Relaxed structures: Be2V

Films of Be2V with (10-10) faces were cut to different thicknesses. Each has the bulk's composition, and bare surfaces. The in-plane lattice was held at the bulk's, and all atoms relaxed.

The (10-10) surface of Be2V (P63/mmc), 3.8 Å film, relaxed in PBEsol (VASP):
12
Lattice="4.3365 0 0 0 6.9895 0 0 0 15.5748" pbc="T T F"
Be 2.168 1.747 6.676
V 0 0.446 6.773
V 0 3.049 6.773
Be 1.044 5.242 7.069
Be 3.292 5.242 7.069
Be 2.168 0 7.787
Be 2.168 3.495 7.787
Be 1.044 1.747 8.506
Be 3.292 1.747 8.506
V 0 3.941 8.802
V 0 6.544 8.802
Be 2.168 5.242 8.899

The (10-10) surface of Be2V (P63/mmc), 7.5 Å film, relaxed in PBEsol (VASP):
24
Lattice="4.3365 0 0 0 6.9895 0 0 0 19.3305" pbc="T T F"
V 0 0.618 6.636
Be 2.168 1.747 6.564
V 0 2.877 6.636
Be 1.044 5.242 7.206
Be 3.293 5.242 7.206
Be 2.168 0.012 7.819
Be 2.168 3.483 7.819
Be 1.062 1.747 8.478
Be 3.274 1.747 8.478
V 0 3.93 8.985
Be 2.168 5.242 9.03
V 0 6.554 8.985
V 2.168 0.436 10.346
Be 0 1.747 10.301
V 2.168 3.059 10.346
Be 1.106 5.242 10.853
Be 3.231 5.242 10.853
Be 0 3.507 11.512
Be 0 6.978 11.512
Be 1.124 1.747 12.125
Be 3.212 1.747 12.125
V 2.168 4.113 12.695
V 2.168 6.372 12.695
Be 0 5.242 12.767

The (10-10) surface of Be2V (P63/mmc), 11.3 Å film, relaxed in PBEsol (VASP):
36
Lattice="4.3365 0 0 0 6.9895 0 0 0 23.0862" pbc="T T F"
V 0 0.632 6.626
Be 2.168 1.747 6.554
V 0 2.863 6.626
Be 1.043 5.242 7.226
Be 3.293 5.242 7.226
Be 2.168 0.011 7.815
Be 2.168 3.484 7.815
Be 1.064 1.747 8.47
Be 3.273 1.747 8.47
V 0 3.934 8.992
V 0 6.55 8.992
Be 2.168 5.242 9.061
V 2.168 0.462 10.311
Be 0 1.747 10.292
V 2.168 3.032 10.311
Be 1.112 5.242 10.885
Be 3.224 5.242 10.885
Be 0 0 11.543
Be 0 3.495 11.543
Be 1.112 1.747 12.201
Be 3.224 1.747 12.201
V 2.168 3.957 12.775
Be 0 5.242 12.794
V 2.168 6.527 12.775
Be 2.168 1.747 14.025
V 0 0.439 14.095
V 0 3.056 14.095
Be 1.064 5.242 14.616
Be 3.273 5.242 14.616
Be 2.168 3.506 15.271
Be 2.168 6.978 15.271
Be 1.043 1.747 15.86
Be 3.293 1.747 15.86
V 0 4.127 16.461
Be 2.168 5.242 16.532
V 0 6.357 16.461
